Co3Ag (P63/mmc)

This crystal was built from Co (P63/mmc) by replacing 25% of the Co by Ir in an ordered pattern, then replacing Ir by Ag.

Method
VASP relaxed the cell in PBE, with PBE PAW potentials (Co, Ag), a 450 eV cutoff, Gaussian smearing of 0.1 eV. That geometry also served for r2SCAN (VASP). A copy was also relaxed with the machine-learned potential PET-OMat-S.

Computing times, on virtual CPUs of a shared server
Method | k-points | One run
PBE (VASP) | 8×8×9 | 1.8 min on 2 CPUs
r2SCAN (VASP) | 8×8×9 | 5.5 min on 6 CPUs
PET-OMat-S | n/a | under 1 s on 1 CPU
One run is the wall time to compute the 8-atom cell from scratch, at fixed geometry with those k-points, plus any analysis of its bands, orbitals and charges, which differs between methods.

The density of states is a broadened average over interpolated bands, and can be 20% or more from the value at the Fermi level itself. The orbitals' densities at the program's own Fermi level add up to more than the PBE density of states. Two such values in three are over 10% too low, and some by half. Bulk Co3Ag (Co3Ag) was computed with parallel spins. At its relaxed geometry under PBE, the lower of two antiparallel starts ends about 60 meV per magnetic atom higher, and no other order was tried.

Properties
Property | PBE | PET-OMat-S | r2SCAN
Formation energy (eV/atom) | 0.311 | 0.298 | n/a
Spin moment per atom (μB) | 1.31 | n/a | 1.46
Volume per atom (Å³) | 12.67 | 12.73 | n/a
Bulk modulus (GPa) | n/a | 146 | n/a
Density of states within 0.4 eV of E_F (states/eV per atom) | 1.14 | n/a | 0.83

It has no band gap in PBE, and the states at the Fermi level are mainly Co d.

Stability
At 0 K, PET-OMat-S finds no imaginary vibration in a supercell of 64 atoms. In PBE it is unstable against its elements.

Structure
The crystal is hexagonal (P63/mmc). Its primitive cell in extended XYZ format, in Å:
8
Lattice="5.2809 0 0 -2.6404 4.5734 0 0 0 4.1966" pbc="T T T"
Co 0.092 1.578 1.049
Co 2.548 1.578 1.049
Co 1.32 3.705 1.049
Co 1.32 0.869 3.147
Co 0.092 2.996 3.147
Co 2.548 2.996 3.147
Ag -1.32 3.811 1.049
Ag 3.961 0.762 3.147